Crystal record: TaNbTiVSe8 (P-1)

TaNbTiVSe8 was built from Nb2TiVO8 (C2/m; itself made from VO2 by substitution) by replacing O by Se, then replacing 50% of the Nb by Ta in an ordered pattern.

The geometry is from PBEsol (Quantum ESPRESSO, 50 Ry cutoff) under symmetry constraints. Single-point runs followed with r2SCAN (VASP). Values from the machine-learned potential PET-OMat-S follow a separate relaxation.

Computing times, on virtual CPUs of a shared server
Method | k-points | One run
PBEsol (Quantum ESPRESSO) | 5×5×5 | 12 min on 16 CPUs
r2SCAN (VASP) | 5×5×5 | not given
PET-OMat-S | n/a | under 1 s on 1 CPU
One run is the wall time to compute the 12-atom cell from scratch, at fixed geometry with those k-points, plus any analysis of its bands, orbitals and charges, which differs between methods.

The density of states is a broadened average over interpolated bands, and can be 20% or more from the value at the Fermi level itself. The spins were started parallel, and another order may lie lower.

The crystal is triclinic (P-1). Its primitive cell in POSCAR format:
TaNbTiVSe8
1.0
-6.5735 -0.0039 -0.0007
-3.0135 5.8403 -0.0015
-0.0591 0.0369 -6.4004
Se Ti V Ta Nb
8 1 1 1 1
Direct
0.8911 0.892 0.6566
0.6062 0.6073 0.3493
0.6159 0.1102 0.1492
0.3841 0.8898 0.8508
0.3938 0.3927 0.6507
0.1089 0.108 0.3434
0.1101 0.6156 0.1469
0.8899 0.3844 0.8531
0.5 0.5 0
0 0 0
0.5 0 0.5
0 0.5 0.5

Property | PBEsol | PET-OMat-S | r2SCAN
Formation energy (eV/atom) | −0.746 | −0.721 | n/a
Spin moment per atom (μB) | 0.18 | n/a | 0.22
Volume per atom (Å³) | 20.48 | 21.91 | n/a
Bulk modulus (GPa) | n/a | 56 | n/a
Density of states within 0.4 eV of E_F (states/eV per atom) | 0.58 | n/a | 0.42

It has no band gap in PBEsol.

A sample of this composition has been made, with a cell that fits P-3m1 (quoted by Ying et al., 2022).

At 0 K, PET-OMat-S finds no imaginary vibration at the zone centre.